Relaxed structures: MgNi2Sn

In MgNi2Sn, every Sn atom was replaced by In or Sb. Each began in the structure of MgNi2Sn, and the atoms and the lattice relaxed within its symmetry.

MgNi2Sn (Fm-3m), relaxed in PBEsol (VASP):
{"group": "Fm-3m", "cell": {"a": 6.092}, "sites": [["Mg", "4b", 0, 0, 0.5], ["Ni", "8c", 0.25, 0.25, 0.25], ["Sn", "4a", 0, 0, 0]]}

MgNi2Sb (Fm-3m), relaxed in PBEsol (VASP):
{"group": "Fm-3m", "cell": {"a": 6.097}, "sites": [["Mg", "4b", 0, 0, 0.5], ["Ni", "8c", 0.25, 0.25, 0.25], ["Sb", "4a", 0, 0, 0]]}

MgNi2Sb (Fm-3m), relaxed in LDA (GPAW):
{"group": "Fm-3m", "cell": {"a": 6.017}, "sites": [["Mg", "4b", 0, 0, 0.5], ["Ni", "8c", 0.25, 0.25, 0.25], ["Sb", "4a", 0, 0, 0]]}

MgNi2Sb (Fm-3m), relaxed in WC (SIESTA):
{"group": "Fm-3m", "cell": {"a": 6.134}, "sites": [["Mg", "4b", 0, 0, 0.5], ["Ni", "8c", 0.25, 0.25, 0.25], ["Sb", "4a", 0, 0, 0]]}
